Relaxed structures from a DFT study of interstitial Ni in GaAs (F-43m); neutral

They can include metastable forms, forms that only their symmetry keeps from distorting, and reference structures, such as a clean host or a free molecule. Many lattices were held, and may come from another functional.

A supercell with the defect (32 As, 32 Ga and 1 Ni atoms), relaxed in r2SCAN:
65
Lattice="0 11.3437 0 -11.3437 0 0 0 0 11.3437" pbc="T T T"
Ga -5.631 0.005 0.006
Ga -0.029 0.012 0.013
Ga -2.848 2.843 0.007
Ga -8.521 2.864 0.013
Ga -0.008 5.683 0.007
Ga -8.513 8.467 0.006
As -9.923 1.416 1.415
As -4.265 1.434 1.433
As -7.097 4.27 1.43
As -1.417 4.254 1.421
As -9.94 7.102 1.433
As -4.235 7.072 1.391
As -1.433 9.934 1.43
As -7.091 9.929 1.489
Ga -2.848 0.006 2.844
Ga -11.341 2.832 2.834
Ga -5.689 2.847 2.849
Ga -8.515 5.683 2.844
Ga -2.833 5.668 2.84
Ga -5.634 8.468 2.824
Ga -0.012 8.524 2.849
Ga -8.521 0.012 2.865
As -7.082 7.091 4.247
As -4.254 9.919 4.247
As -7.097 1.431 4.269
As -1.417 1.421 4.253
As -9.928 4.254 4.253
As -4.256 4.26 4.259
As -1.423 7.094 4.259
As -9.938 9.934 4.269
Ga -0.008 0.006 5.684
Ga -8.515 2.843 5.684
Ga -2.833 2.839 5.669
Ga -5.673 5.679 5.68
Ga -0.004 5.668 5.669
Ga -8.499 8.511 5.657
Ga -2.844 8.508 5.68
Ga -5.676 11.334 5.657
As -9.94 1.434 7.101
As -4.235 1.392 7.071
As -7.082 4.248 7.09
As -1.423 4.26 7.093
As -9.899 7.072 7.071
As -4.265 7.102 7.101
As -7.089 9.926 7.071
As -1.411 9.919 7.09
Ga -8.514 0.005 8.467
Ga -5.634 2.823 8.47
Ga -0.012 2.847 8.525
Ga -8.499 5.656 8.512
Ga -2.844 5.679 8.509
Ga -11.332 8.468 8.47
Ga -5.688 8.523 8.524
Ga -2.821 11.334 8.512
As -1.433 1.431 9.933
As -7.092 1.49 9.927
As -4.254 4.248 9.918
As -9.938 4.27 9.933
As -7.089 7.073 9.925
As -1.411 7.091 9.919
As -9.996 9.929 9.927
As -4.235 9.926 9.925
Ni -7.875 10.712 10.711
Ga -5.676 5.656 11.336
Ga -2.821 8.511 11.335

A supercell with the defect (108 As, 108 Ga and 1 Ni atoms), relaxed in r2SCAN:
217
Lattice="0 17.0155 0 -17.0155 0 0 0 0 17.0155" pbc="T T T"
Ga -11.3 0 -0.002
Ga -5.671 0.002 0.002
Ga -0.03 0.014 0.014
Ga -8.511 2.836 0.001
Ga -2.847 2.847 0.005
Ga -14.193 2.867 0.014
Ga -11.346 5.672 0
Ga -5.675 5.674 0.003
Ga -0.011 5.683 0.005
Ga -14.182 8.508 0.002
Ga -8.504 8.504 -0.001
Ga -2.839 8.511 0.002
Ga -5.668 11.341 -0.001
Ga -0.001 11.347 0.001
Ga -14.18 14.133 0
Ga -2.835 14.183 0
As -15.599 1.42 1.42
As -9.932 1.426 1.428
As -4.259 1.422 1.423
As -12.767 4.271 1.431
As -7.094 4.255 1.42
As -1.423 4.259 1.423
As -15.602 7.095 1.423
As -9.927 7.089 1.417
As -4.255 7.09 1.42
As -12.763 9.925 1.42
As -7.086 9.922 1.417
As -1.42 9.929 1.419
As -9.909 12.745 1.396
As -15.608 12.766 1.428
As -4.253 12.763 1.417
As -7.089 15.599 1.42
As -1.435 15.603 1.431
As -12.768 15.598 1.488
Ga -8.51 0.001 2.836
Ga -2.847 0.006 2.847
Ga -11.356 2.843 2.843
Ga -5.676 2.839 2.839
Ga -0.002 2.839 2.838
Ga -14.185 5.683 2.847
Ga -8.51 5.673 2.837
Ga -2.839 5.675 2.84
Ga -11.344 8.507 2.836
Ga -5.671 8.507 2.838
Ga -0.003 8.513 2.839
Ga -14.18 11.347 2.837
Ga -8.501 11.338 2.835
Ga -2.837 11.346 2.837
Ga -11.307 14.145 2.83
Ga -5.671 14.181 2.836
Ga -0.007 14.192 2.843
Ga -14.194 0.014 2.866
As -12.767 1.431 4.271
As -7.093 1.419 4.256
As -1.423 1.423 4.259
As -15.603 4.259 4.259
As -9.929 4.256 4.257
As -4.257 4.257 4.257
As -12.763 7.096 4.261
As -7.092 7.09 4.255
As -1.421 7.093 4.257
As -15.599 9.929 4.256
As -9.926 9.925 4.252
As -4.255 9.927 4.255
As -12.76 12.764 4.252
As -7.089 12.762 4.252
As -1.421 12.764 4.257
As -15.611 15.603 4.27
As -9.926 15.596 4.253
As -4.26 15.598 4.26
Ga -11.346 0 5.672
Ga -5.675 0.002 5.675
Ga -0.011 0.006 5.683
Ga -14.185 2.847 5.683
Ga -8.51 2.837 5.673
Ga -2.839 2.84 5.675
Ga -11.345 5.675 5.675
Ga -5.674 5.674 5.673
Ga -0.004 5.675 5.675
Ga -14.182 8.511 5.675
Ga -8.508 8.508 5.672
Ga -2.838 8.51 5.674
Ga -11.344 11.343 5.671
Ga -5.672 11.344 5.672
Ga -0.001 11.346 5.673
Ga -14.179 14.183 5.671
Ga -8.506 14.18 5.671
Ga -2.839 14.181 5.675
As -15.602 1.422 7.095
As -9.927 1.416 7.09
As -4.255 1.42 7.091
As -12.763 4.26 7.097
As -7.092 4.254 7.091
As -1.421 4.257 7.093
As -15.599 7.09 7.091
As -9.926 7.091 7.092
As -4.255 7.091 7.091
As -12.761 9.925 7.089
As -7.089 9.925 7.089
As -1.419 9.927 7.091
As -15.596 12.763 7.089
As -9.922 12.758 7.086
As -4.256 12.761 7.092
As -12.762 15.598 7.091
As -7.088 15.597 7.09
As -1.424 15.598 7.096
Ga -14.181 0.002 8.507
Ga -8.504 0 8.504
Ga -2.839 0.002 8.511
Ga -11.345 2.836 8.507
Ga -5.671 2.838 8.507
Ga -0.003 2.839 8.512
Ga -14.182 5.674 8.511
Ga -8.508 5.672 8.508
Ga -2.837 5.674 8.51
Ga -11.343 8.51 8.509
Ga -5.672 8.508 8.508
Ga -0.002 8.507 8.507
Ga -14.179 11.341 8.504
Ga -8.506 11.342 8.507
Ga -2.836 11.344 8.508
Ga -11.34 14.176 8.501
Ga -5.673 14.179 8.509
Ga 0 14.181 8.507
As -12.763 1.419 9.926
As -7.086 1.417 9.922
As -1.42 1.419 9.929
As -15.599 4.255 9.93
As -9.926 4.252 9.925
As -4.255 4.254 9.928
As -12.761 7.09 9.924
As -7.089 7.089 9.925
As -1.419 7.09 9.928
As -15.596 9.922 9.922
As -9.924 9.926 9.926
As -4.253 9.925 9.925
As -12.755 12.754 9.916
As -7.09 12.759 9.926
As -1.416 12.762 9.925
As -15.599 15.599 9.925
As -9.918 15.591 9.916
As -4.254 15.597 9.924
Ga -5.668 0 11.34
Ga 0 0.001 11.346
Ga -14.181 2.836 11.347
Ga -8.502 2.836 11.338
Ga -2.837 2.837 11.346
Ga -11.344 5.672 11.342
Ga -5.672 5.672 11.344
Ga -0.001 5.673 11.346
Ga -14.179 8.504 11.34
Ga -8.506 8.507 11.342
Ga -2.836 8.508 11.344
Ga -11.339 11.345 11.345
Ga -5.671 11.342 11.342
Ga 0.001 11.338 11.337
Ga -14.171 14.176 11.324
Ga -8.508 14.175 11.344
Ga -2.835 14.18 11.342
Ga -11.339 17.007 11.325
As -9.91 1.397 12.746
As -15.576 12.745 12.745
As -12.756 15.592 12.737
As -15.607 1.426 12.768
As -4.254 1.416 12.763
As -12.76 4.253 12.762
As -7.089 4.252 12.762
As -1.421 4.256 12.765
As -15.596 7.089 12.763
As -9.922 7.085 12.758
As -4.256 7.091 12.762
As -12.755 9.915 12.754
As -7.09 9.926 12.76
As -1.416 9.925 12.762
As -9.932 12.768 12.768
As -4.25 12.758 12.758
As -7.08 15.591 12.754
As -1.417 15.596 12.762
Ga -14.178 0 14.136
Ga -11.308 2.833 14.144
Ga -17.01 14.145 14.142
Ga -2.836 0 14.182
Ga -5.671 2.836 14.181
Ga -0.007 2.844 14.192
Ga -14.179 5.672 14.182
Ga -8.506 5.672 14.18
Ga -2.839 5.675 14.181
Ga -11.34 8.501 14.176
Ga -5.673 8.51 14.179
Ga 0 8.507 14.18
Ga -14.171 11.324 14.175
Ga -8.509 11.345 14.175
Ga -2.835 11.343 14.18
Ga -11.355 14.191 14.191
Ga -5.665 14.176 14.176
Ga -8.489 17.007 14.175
As -7.09 1.419 15.599
As -1.435 1.431 15.603
As -12.764 1.489 15.6
As -15.611 4.271 15.603
As -9.926 4.253 15.596
As -4.261 4.26 15.599
As -12.762 7.091 15.598
As -7.088 7.09 15.597
As -1.425 7.096 15.599
As -15.6 9.925 15.599
As -9.918 9.915 15.591
As -4.253 9.925 15.597
As -12.756 12.736 15.592
As -7.08 12.754 15.591
As -1.416 12.764 15.596
As -15.668 15.598 15.604
As -9.901 15.592 15.592
As -4.255 15.598 15.598
Ni -13.549 16.384 16.384
Ga -11.339 11.324 17.007
Ga -8.488 14.176 17.006

A supercell with the defect (32 As, 32 Ga and 1 Ni atoms), relaxed in HSE06 with r2SCAN's correction to the forces for the k-mesh:
65
Lattice="0 11.3332 0 -11.3332 0 0 0 0 11.3332" pbc="T T T"
Ga -5.626 0.009 0.011
Ga -0.026 0.01 0.01
Ga -2.844 2.841 0.006
Ga -8.511 2.858 0.011
Ga -0.007 5.677 0.006
Ga -8.509 8.46 0.01
As -9.914 1.414 1.414
As -4.258 1.435 1.434
As -1.415 4.25 1.42
As -7.091 4.265 1.428
As -9.933 7.093 1.433
As -4.232 7.065 1.392
As -1.431 9.925 1.428
As -7.081 9.918 1.486
Ga -2.844 0.005 2.841
Ga -11.33 2.829 2.83
Ga -5.683 2.846 2.846
Ga -8.506 5.677 2.841
Ga -2.83 5.663 2.838
Ga -5.63 8.462 2.823
Ga -0.013 8.516 2.846
Ga -8.51 0.01 2.859
As -1.416 1.419 4.249
As -9.919 4.25 4.249
As -7.076 7.084 4.244
As -4.251 9.91 4.244
As -7.091 1.429 4.264
As -4.253 4.257 4.256
As -1.423 7.087 4.256
As -9.927 9.925 4.264
Ga -0.008 0.005 5.677
Ga -8.506 2.841 5.677
Ga -2.83 2.836 5.663
Ga -5.668 5.674 5.675
Ga -0.004 5.663 5.663
Ga -8.492 8.503 5.653
Ga -2.841 8.501 5.675
Ga -5.671 11.324 5.653
As -9.934 1.435 7.091
As -4.232 1.391 7.065
As -7.076 4.244 7.085
As -1.423 4.257 7.086
As -9.891 7.065 7.065
As -4.262 7.097 7.096
As -7.085 9.918 7.067
As -1.41 9.91 7.084
Ga -8.51 0.009 8.459
Ga -5.63 2.821 8.463
Ga -0.013 2.846 8.516
Ga -8.492 5.652 8.504
Ga -2.842 5.674 8.501
Ga -11.322 8.462 8.464
Ga -5.684 8.517 8.518
Ga -2.819 11.324 8.504
As -1.431 1.429 9.924
As -7.084 1.486 9.917
As -4.251 4.244 9.91
As -9.927 4.265 9.924
As -7.084 7.068 9.918
As -1.411 7.084 9.91
As -9.986 9.918 9.914
As -4.234 9.919 9.918
Ni -7.857 10.688 10.691
Ga -5.671 5.652 11.325
Ga -2.819 8.503 11.325

A supercell with the defect (32 As, 32 Ga and 1 Ni atoms), relaxed in PBEsol with r2SCAN's correction to the forces for the k-mesh:
65
Lattice="0 11.3667 0 -11.3667 0 0 0 0 11.3667" pbc="T T T"
Ga -5.646 0.005 0.006
Ga -0.027 0.01 0.011
Ga -2.855 2.848 0.009
Ga -8.536 2.869 0.011
Ga -0.007 5.696 0.009
Ga -8.531 8.485 0.006
As -9.938 1.414 1.413
As -4.278 1.438 1.438
As -7.113 4.279 1.433
As -1.418 4.26 1.424
As -9.963 7.119 1.438
As -4.238 7.082 1.389
As -1.436 9.956 1.433
As -7.105 9.946 1.488
Ga -2.854 0.008 2.849
Ga -11.36 2.834 2.835
Ga -8.534 5.696 2.849
Ga -2.836 5.677 2.846
Ga -5.64 8.481 2.825
Ga -8.536 0.01 2.868
Ga -5.702 2.855 2.857
Ga -0.015 8.543 2.857
As -7.113 1.433 4.279
As -1.419 1.425 4.26
As -9.948 4.26 4.26
As -4.266 4.27 4.269
As -7.096 7.107 4.253
As -1.427 7.108 4.269
As -4.263 9.938 4.253
As -9.958 9.956 4.278
Ga -0.007 0.008 5.696
Ga -8.534 2.848 5.697
Ga -2.837 2.846 5.679
Ga -5.685 5.693 5.693
Ga -0.004 5.677 5.678
Ga -8.515 8.53 5.666
Ga -2.851 8.525 5.693
Ga -5.688 11.355 5.666
As -9.963 1.438 7.119
As -4.239 1.39 7.081
As -7.096 4.254 7.105
As -1.428 4.27 7.108
As -9.913 7.082 7.08
As -4.278 7.12 7.12
As -7.105 9.948 7.088
As -1.411 9.938 7.105
Ga -8.53 0.005 8.487
Ga -5.64 2.824 8.482
Ga -0.015 2.856 8.544
Ga -8.515 5.665 8.53
Ga -2.851 5.693 8.527
Ga -11.35 8.481 8.482
Ga -5.704 8.544 8.546
Ga -2.824 11.355 8.53
As -7.105 1.489 9.946
As -4.263 4.254 9.938
As -7.105 7.088 9.947
As -1.411 7.107 9.938
As -10.012 9.946 9.947
As -4.246 9.948 9.947
As -1.437 1.433 9.955
As -9.958 4.279 9.955
Ni -7.916 10.758 10.758
Ga -5.688 5.665 11.357
Ga -2.824 8.53 11.357
